Orthorhombic Ba2HfTiRh2As4 from first principles

Ba2HfTiRh2As4 was modelled from BaTiRhP2 (I-4m2) by replacing 50% of the Ti by Hf in an ordered pattern, then replacing P by As.

We optimised the atoms and lattice with plane-wave r2SCAN in our DFT code, keeping the symmetry. For comparison we relaxed it with the hybrid HSE06 (our DFT code), PBEsol (our DFT code) and the hybrid HISS+SOC (our DFT code).

Computing times, on virtual CPUs of a shared AMD EPYC server
Method | k-points | One run
r2SCAN (our DFT code) | 6×6×6 | 3.4 min on 1 CPU
PBEsol (our DFT code) | 6×6×6 | 1.9 min on 1 CPU
r2SCAN+SOC (our DFT code) | 6×6×6 | 2.3 min on 4 CPUs
mBEEF (VASP) | 6×6×6 | not given
HSE06 (our DFT code) | 6×6×6 | 2 min on 8 CPUs
HISS+SOC (our DFT code) | 6×6×6 | 11 min on 16 CPUs
One run is the wall time to compute the 10-atom cell from scratch, at fixed geometry with those k-points, plus any analysis of its bands, orbitals and charges, which differs between methods.

HSE06 tends to make a metal's bands too wide and its moments too large, so a GGA is often nearer to measurement. HISS+SOC tends to make a metal's bands too wide and its moments too large, so a GGA is often nearer to measurement. HISS is a doubly range-separated hybrid on PBE, with exact exchange only at middle range. The density of states is a broadened average over interpolated bands, and can be 20% or more from the value at the Fermi level itself.

The crystal is orthorhombic (C222). Its primitive cell in fractional coordinates:
a, b, c = 5.741, 5.741, 7.523 Å; α, β, γ = 90°, 112.43°, 90°
As 0.629 0.9923 0.2729
As 0.1438 0.5077 0.2729
As 0.8562 0.5077 0.7271
As 0.371 0.9923 0.7271
Hf 0 0.25 0.5
Ti 0.5 0.75 0.5
Rh 0.5 0.25 0.5
Rh 0 0.75 0.5
Ba 0 0.0004 0
Ba 0.5 0.4996 0

Property | Method and value
Formation energy (eV/atom) | r2SCAN gives −1.121, HSE06 gives −1.130, PBEsol gives −0.985
Volume per atom (Å³) | r2SCAN gives 22.92, HSE06 gives 22.70, PBEsol gives 22.03, HISS+SOC gives 22.57
Bulk modulus (GPa) | PBEsol gives 76
Density of states at E_F (states/eV per atom) | r2SCAN gives 0.41, HSE06 gives 0.32, PBEsol gives 0.43, HISS+SOC gives 0.30
Shear modulus (GPa) | PBEsol gives 29
Debye temperature from elasticity (K) | PBEsol gives 233
Highest phonon at Γ (cm⁻¹) | r2SCAN gives 292, PBEsol gives 298

It has no band gap in r2SCAN, and the states at the Fermi level are mainly Rh d and As p. It has none in HSE06 or HISS+SOC either.

At 0 K, r2SCAN finds no imaginary vibration at the zone centre.